Cd3B2Si3C2 (P-6m2)

This crystal was built from Hg3B2Ge3C2 (P-6m2; itself made from Al3BC by substitution) by replacing Hg by Cd, then replacing Ge by Si.

Method
Structure relaxed by PBE in the program VASP. Relaxed separately: the machine-learned potential PET-OMAD-S.

Computing times, on virtual CPUs of a shared server
Method | k-points | One run
PBE (VASP) | 10×10×2 | 86 s on 1 CPU
r2SCAN (VASP) | 10×10×2 | 5 min on 1 CPU
PET-OMAD-S | n/a | under 1 s on 1 CPU
One run is the wall time to compute the 10-atom cell from scratch, at fixed geometry with those k-points, plus any analysis of its bands, orbitals and charges, which differs between methods.

A machine-learned potential finds that this structure, once disturbed, distorts and gains at least 154 meV per atom. The density of states is a broadened average over interpolated bands, and can be 20% or more from the value at the Fermi level itself. The formation energy's elemental references include diamond-cubic C.

Structure
The crystal is hexagonal (P-6m2). Its primitive cell in fractional coordinates:
a, b, c = 3.519, 3.519, 13.823 Å; α, β, γ = 90°, 90°, 120°
B 0 0 0.8106
B 0 0 0.1894
C 0.3333 0.6667 0
C 0.6667 0.3333 0.5
Si 0.3333 0.6667 0.8526
Si 0.3333 0.6667 0.1474
Si 0 0 0.5
Cd 0.6667 0.3333 0.6872
Cd 0.6667 0.3333 0.3128
Cd 0 0 0

Properties
Property | Method and value
Formation energy (eV/atom) | PBE gives 0.749, PET-OMAD-S gives 0.733
Volume per atom (Å³) | PBE gives 14.82, PET-OMAD-S gives 14.19
Density of states at E_F (states/eV per atom) | PBE gives 0.26

It has no band gap in PBE.

Stability
At 0 K, PET-OMAD-S finds it unstable, with imaginary vibration at the zone centre (down to 164i cm⁻¹). In PBE it is unstable against its elements.